Relaxed structures: GeS2

A uniaxial stress strained GeS2 along [110]. Positive strain is tensile. The atoms and the rest of the lattice relaxed, so that the only stress is the imposed one.

GeS2 (I-42d), -2.4% uniaxial strain along [110], relaxed in r2SCAN (VASP):
{"group": "Fdd2", "cell": {"a": 7.812, "b": 7.965, "c": 9.178}, "sites": [["Ge", "8a", 0, 0, 0.0007], ["S", "16b", 0.0068, 0.2403, 0.1246]]}

GeS2 (I-42d), -2.4% uniaxial strain along [110], relaxed in PBEsol (Quantum ESPRESSO):
{"group": "Fdd2", "cell": {"a": 7.714, "b": 7.852, "c": 9.16}, "sites": [["Ge", "8a", 0, 0, 0.0007], ["S", "16b", 0.0027, 0.2446, 0.1247]]}

GeS2 (I-42d), -2.4% uniaxial strain along [110], relaxed in HSE06 (VASP):
{"group": "Fdd2", "cell": {"a": 7.894, "b": 8.064, "c": 9.147}, "sites": [["Ge", "8a", 0, 0, 0.0008], ["S", "16b", 0.01, 0.2368, 0.1246]]}

GeS2 (I-42d), -1.2% uniaxial strain along [110], relaxed in r2SCAN (VASP):
{"group": "Fdd2", "cell": {"a": 7.908, "b": 7.986, "c": 9.102}, "sites": [["Ge", "8a", 0, 0, 0.0004], ["S", "16b", 0.0086, 0.2399, 0.1248]]}

GeS2 (I-42d), -1.2% uniaxial strain along [110], relaxed in PBEsol (Quantum ESPRESSO):
{"group": "Fdd2", "cell": {"a": 7.809, "b": 7.88, "c": 9.081}, "sites": [["Ge", "8a", 0, 0, 0.0004], ["S", "16b", 0.0045, 0.2441, 0.1248]]}

GeS2 (I-42d), -1.2% uniaxial strain along [110], relaxed in HSE06 (VASP):
{"group": "Fdd2", "cell": {"a": 7.991, "b": 8.078, "c": 9.082}, "sites": [["Ge", "8a", 0, 0, 0.0004], ["S", "16b", 0.0119, 0.2366, 0.1248]]}

GeS2 (I-42d), +1.2% uniaxial strain along [110], relaxed in r2SCAN (VASP):
{"group": "Fdd2", "cell": {"a": 8.019, "b": 8.1, "c": 8.961}, "sites": [["Ge", "8a", 0, 0, 0.2504], ["S", "16b", 0.0107, 0.2379, 0.3748]]}

GeS2 (I-42d), +1.2% uniaxial strain along [110], relaxed in PBEsol (Quantum ESPRESSO):
{"group": "Fdd2", "cell": {"a": 7.923, "b": 7.998, "c": 8.932}, "sites": [["Ge", "8a", 0, 0, 0.2504], ["S", "16b", 0.0067, 0.2419, 0.3748]]}

GeS2 (I-42d), +1.2% uniaxial strain along [110], relaxed in HSE06 (VASP):
{"group": "Fdd2", "cell": {"a": 8.086, "b": 8.185, "c": 8.948}, "sites": [["Ge", "8a", 0, 0, 0.2505], ["S", "16b", 0.0136, 0.2347, 0.3748]]}

GeS2 (I-42d), +2.4% uniaxial strain along [110], relaxed in r2SCAN (VASP):
{"group": "Fdd2", "cell": {"a": 8.034, "b": 8.196, "c": 8.897}, "sites": [["Ge", "8a", 0, 0, 0.2508], ["S", "16b", 0.011, 0.2361, 0.3746]]}

GeS2 (I-42d), +2.4% uniaxial strain along [110], relaxed in PBEsol (Quantum ESPRESSO):
{"group": "Fdd2", "cell": {"a": 7.94, "b": 8.093, "c": 8.863}, "sites": [["Ge", "8a", 0, 0, 0.2508], ["S", "16b", 0.0071, 0.2401, 0.3746]]}

GeS2 (I-42d), +2.4% uniaxial strain along [110], relaxed in HSE06 (VASP):
{"group": "Fdd2", "cell": {"a": 8.095, "b": 8.282, "c": 8.89}, "sites": [["Ge", "8a", 0, 0, 0.2509], ["S", "16b", 0.0138, 0.2329, 0.3746]]}

GeS2 (I-42d), +2.4% uniaxial strain along [110], other dimensions held, relaxed in r2SCAN (VASP):
{"group": "Fdd2", "cell": {"a": 8.004, "b": 8.196, "c": 9.03}, "sites": [["Ge", "8a", 0, 0, 0.2509], ["S", "16b", 0.0111, 0.2355, 0.3745]]}

GeS2 (I-42d), +2.4% uniaxial strain along [110], other dimensions held, relaxed in PBEsol (Quantum ESPRESSO):
{"group": "Fdd2", "cell": {"a": 7.903, "b": 8.093, "c": 9.005}, "sites": [["Ge", "8a", 0, 0, 0.2509], ["S", "16b", 0.0071, 0.2393, 0.3745]]}

GeS2 (I-42d), +2.4% uniaxial strain along [110], other dimensions held, relaxed in HSE06 (VASP):
{"group": "Fdd2", "cell": {"a": 8.088, "b": 8.282, "c": 9.02}, "sites": [["Ge", "8a", 0, 0, 0.2509], ["S", "16b", 0.0144, 0.2322, 0.3746]]}
